Relaxed structures: Ti6InBi

In Ti6InBi, every Bi atom was replaced by Al, Ga or Sn. Each began in the structure of Ti6InBi, and the atoms and the lattice relaxed within its symmetry.

Ti6InBi (P-6m2), relaxed in LDA (GPAW):
{"group": "P-6m2", "cell": {"a": 5.808, "c": 4.692}, "sites": [["Bi", "1b", 0, 0, 0.5], ["In", "1c", "1/3", "2/3", 0], ["Ti", "3j", 0.344, 0.172, 0], ["Ti", "3k", 0.5046, 0.0092, 0.5]]}

Ti6InBi (P-6m2), relaxed in SCAN+rVV10 (VASP):
{"group": "P-6m2", "cell": {"a": 5.9, "c": 4.789}, "sites": [["Bi", "1b", 0, 0, 0.5], ["In", "1c", "1/3", "2/3", 0], ["Ti", "3j", 0.3412, 0.1706, 0], ["Ti", "3k", 0.5032, 0.0063, 0.5]]}

Ti6InBi (P-6m2), relaxed in r2SCAN+SOC (our DFT code):
{"group": "P-6m2", "cell": {"a": 5.926, "c": 4.792}, "sites": [["Bi", "1b", 0, 0, 0.5], ["In", "1c", "1/3", "2/3", 0], ["Ti", "3j", 0.3425, 0.1712, 0], ["Ti", "3k", 0.5035, 0.0069, 0.5]]}

Ti6InBi (P-6m2), relaxed in HISS (our DFT code):
{"group": "P-6m2", "cell": {"a": 5.873, "c": 4.786}, "sites": [["Bi", "1b", 0, 0, 0.5], ["In", "1c", "1/3", "2/3", 0], ["Ti", "3j", 0.3391, 0.1695, 0], ["Ti", "3k", 0.5022, 0.0043, 0.5]]}

Ti6InGa (P-6m2), relaxed in SCAN+rVV10 (VASP):
{"group": "P-6m2", "cell": {"a": 5.766, "c": 4.694}, "sites": [["Ga", "1b", 0, 0, 0.5], ["In", "1c", "1/3", "2/3", 0], ["Ti", "3j", 0.3281, 0.1641, 0], ["Ti", "3k", 0.5002, 0.0005, 0.5]]}

Ti6InGa (P-6m2), relaxed in r2SCAN+SOC (our DFT code):
{"group": "P-6m2", "cell": {"a": 5.796, "c": 4.701}, "sites": [["Ga", "1b", 0, 0, 0.5], ["In", "1c", "1/3", "2/3", 0], ["Ti", "3j", 0.3262, 0.1631, 0], ["Ti", "3k", 0.5005, 0.0011, 0.5]]}

Ti6InSn (P-6m2), relaxed in r2SCAN+SOC (our DFT code):
{"group": "P-6m2", "cell": {"a": 5.891, "c": 4.76}, "sites": [["In", "1c", "1/3", "2/3", 0], ["Sn", "1b", 0, 0, 0.5], ["Ti", "3j", 0.335, 0.1675, 0], ["Ti", "3k", 0.5017, 0.0034, 0.5]]}

Ti6InGa (P-6m2), held on the lattice of Ti6InBi, relaxed in r2SCAN (our DFT code):
{"group": "P-6m2", "cell": {"a": 5.93, "c": 4.795}, "sites": [["Ga", "1b", 0, 0, 0.5], ["In", "1c", "1/3", "2/3", 0], ["Ti", "3j", 0.3263, 0.1631, 0], ["Ti", "3k", 0.5006, 0.0013, 0.5]]}

Ti6InGa (P-6m2), held on the lattice of Ti6InBi, relaxed in PBEsol (our DFT code):
{"group": "P-6m2", "cell": {"a": 5.879, "c": 4.744}, "sites": [["Ga", "1b", 0, 0, 0.5], ["In", "1c", "1/3", "2/3", 0], ["Ti", "3j", 0.3275, 0.1638, 0], ["Ti", "3k", 0.5016, 0.0033, 0.5]]}

Ti6InGa (P-6m2), held on the lattice of Ti6InBi, relaxed in SCAN+rVV10 (VASP):
{"group": "P-6m2", "cell": {"a": 5.9, "c": 4.789}, "sites": [["Ga", "1b", 0, 0, 0.5], ["In", "1c", "1/3", "2/3", 0], ["Ti", "3j", 0.3284, 0.1642, 0], ["Ti", "3k", 0.5002, 0.0005, 0.5]]}

Ti6InGa (P-6m2), held on the lattice of Ti6InBi, relaxed in r2SCAN+SOC (our DFT code):
{"group": "P-6m2", "cell": {"a": 5.926, "c": 4.792}, "sites": [["Ga", "1b", 0, 0, 0.5], ["In", "1c", "1/3", "2/3", 0], ["Ti", "3j", 0.3263, 0.1632, 0], ["Ti", "3k", 0.5006, 0.0013, 0.5]]}

Ti6InGa (P-6m2), held on the lattice of Ti6InBi, relaxed in HSE06 (our DFT code):
{"group": "P-6m2", "cell": {"a": 5.904, "c": 4.78}, "sites": [["Ga", "1b", 0, 0, 0.5], ["In", "1c", "1/3", "2/3", 0], ["Ti", "3j", 0.3241, 0.162, 0], ["Ti", "3k", 0.0013, 0.5007, 0.5]]}
